Trigonal BePb4S5 from first principles

BePb4S5 was derived from MgPb4S5 (R-3m) by replacing Mg by Be.

r2SCAN: meta-GGA DFT (our DFT code), gave the structure
PBEsol: plane-wave DFT (VASP), relaxed for itself
MACE-MPA-0: machine-learned potential, relaxed for itself
HSE06: hybrid DFT (our DFT code), relaxed for itself

Computing times, on virtual CPUs of a shared AMD EPYC server
Method | k-points | One run
r2SCAN (our DFT code) | 8×8×8 | 56 s on 1 CPU
r2SCAN (VASP) | 8×8×8 | not given
PBEsol (VASP) | 8×8×8 | not given
MS1 (VASP) | 8×8×8 | not given
HSE06 (our DFT code) | 8×8×8 | 43 s on 16 CPUs
MACE-MPA-0 | n/a | under 1 s on 1 CPU
One run is the wall time to compute the 10-atom cell from scratch, at fixed geometry with those k-points, plus any analysis of its bands, orbitals and charges, which differs between methods.

A machine-learned potential finds that this structure, once disturbed, distorts and gains at least 164 meV per atom. The formation energy's elemental references include the S8 molecule. HSE06 tends to make a metal's bands too wide and its moments too large, so a GGA is often nearer to measurement. The density of states is a broadened average over interpolated bands, and can be 20% or more from the value at the Fermi level itself.

Property | r2SCAN | PBEsol | MACE-MPA-0 | HSE06
Formation energy (eV/atom) | −0.540 | −0.438 | −0.393 | −0.430
Volume per atom (Å³) | 23.56 | 22.70 | 23.70 | 23.40
Density of states at E_F (states/eV per atom) | 0.02 | 0.05 | n/a | n/a

It has no band gap in r2SCAN.

At 0 K, MACE-MPA-0 finds it unstable against strain.

The crystal is trigonal, R-3m (No. 166, hexagonal axes), with a = 4.006 Å, c = 50.858 Å. Its sites are Be 3a (0, 0, 0); S 3b (0, 0, 1/2), 6c (0, 0, 0.0952), 6c (0, 0, 0.3104); Pb 6c (0, 0, 0.2024), 6c (0, 0, 0.3930).